Relaxed structures: GaP

Biaxial strain was applied to GaP in the (10-10) plane. Positive strain is tensile. The atoms and the rest of the lattice relaxed, so that the only stress is the imposed one.

GaP (P63mc), -2% biaxial strain in the (10-10) plane, relaxed in PBEsol (VASP):
{"group": "Cmc2_1", "cell": {"a": 3.754, "b": 6.713, "c": 6.189}, "sites": [["Ga", "4a", 0, 0.333, 0.0011], ["P", "4a", 0, 0.3372, 0.6249]]}

GaP (P63mc), -1% biaxial strain in the (10-10) plane, relaxed in PBEsol (VASP):
{"group": "Cmc2_1", "cell": {"a": 3.792, "b": 6.673, "c": 6.252}, "sites": [["Ga", "4a", 0, 0.3333, 0.0005], ["P", "4a", 0, 0.3351, 0.6255]]}

GaP (P63mc), +1% biaxial strain in the (10-10) plane, relaxed in PBEsol (VASP):
{"group": "Cmc2_1", "cell": {"a": 3.869, "b": 6.6, "c": 6.378}, "sites": [["Ga", "4a", 0, 0.3334, 0.5005], ["P", "4a", 0, 0.3316, 0.8735]]}

GaP (P63mc), +2% biaxial strain in the (10-10) plane, relaxed in PBEsol (VASP):
{"group": "Cmc2_1", "cell": {"a": 3.907, "b": 6.566, "c": 6.441}, "sites": [["Ga", "4a", 0, 0.3335, 0.9991], ["P", "4a", 0, 0.33, 0.6269]]}

GaP (P63mc), +2% biaxial strain in the (10-10) plane, other dimensions held, relaxed in PBEsol (VASP):
{"group": "Cmc2_1", "cell": {"a": 3.907, "b": 6.635, "c": 6.441}, "sites": [["Ga", "4a", 0, 0.3334, 0.9995], ["P", "4a", 0, 0.3313, 0.6265]]}
